Monoclinic KSeS7 from first principles

This crystal was modelled from LiO8 (C2/m) by replacing O by Se, then replacing 87.5% of the Se by S in an ordered pattern, then replacing Li by K.

The geometry is from rVV10 (our DFT code, 420 eV cutoff) under symmetry constraints. Single-point runs followed with the hybrid HSE12 (our DFT code). Values from the hybrid HSE06+D3(BJ) (our DFT code) follow a separate relaxation.

Computing times, on virtual CPUs of a shared AMD EPYC server
Method | k-points | One run
rVV10 (our DFT code) | 5×5×7 | 63 s on 1 CPU
r2SCAN+D3(BJ) (our DFT code) | 5×5×7 | 56 s on 1 CPU
HSE12 (our DFT code) | 5×5×7 | 90 s on 6 CPUs
HSE06+D3(BJ) (our DFT code) | 5×5×7 | 1.7 min on 4 CPUs
One run is the wall time to compute the 9-atom cell from scratch, at fixed geometry with those k-points, plus any analysis of its bands, orbitals and charges, which differs between methods.

The cell's proportions changed by 49% as it relaxed. A machine-learned potential finds that this structure, once disturbed, distorts and gains at least 10 meV per atom. rVV10: This metal's phonons change too much with the k-mesh or smearing to give. The formation energy's elemental references include the S8 molecule. HSE06+D3(BJ) (our DFT code): In tests on layered crystals, this functional made a layer's own lattice about 1% too small, and put the layers about 3% too close. HSE06+D3(BJ) tends to make a metal's bands too wide and its moments too large, so a GGA is often nearer to measurement. HSE12 tends to make a metal's bands too wide and its moments too large, so a GGA is often nearer to measurement. HSE12 is a refit of the screened hybrid HSE06, with more exact exchange. The density of states is a broadened average over interpolated bands, and can be 20% or more from the value at the Fermi level itself. The geometry comes from the rVV10 functional, which tends to make lattice constants too large, by up to about 3%.

Monoclinic, Cm (No. 8), with a = 9.727 Å, b = 9.529 Å, c = 5.296 Å, β = 92.2°
K 2a (0.009, 0, 0.988)
S 2a (0.284, 0, 0.331), 2a (0.721, 0, 0.682), 2a (0.298, 0, 0.695), 4b (0.001, 0.287, 0.686), 4b (0.489, 0.215, 0.322)
Se 2a (0.707, 0, 0.289)

At 0 K, rVV10 finds it unstable, with imaginary vibration at the zone centre (down to 39i cm⁻¹).

Method | Formation energy (eV/atom) | Volume per atom (Å³) | Density of states at E_F (states/eV per atom)
rVV10 | −0.277 | 27.25 | 0.33
HSE06+D3(BJ) | −0.186 | 25.54 | 0.24
HSE12 | n/a | n/a | 0.26

It has no band gap in rVV10, and the states at the Fermi level are mainly S p. It has none in HSE12 or HSE06+D3(BJ) either. Local-orbital vdW-DF2 in the program SIESTA disagrees on the volume per atom, giving 29.64 Å³.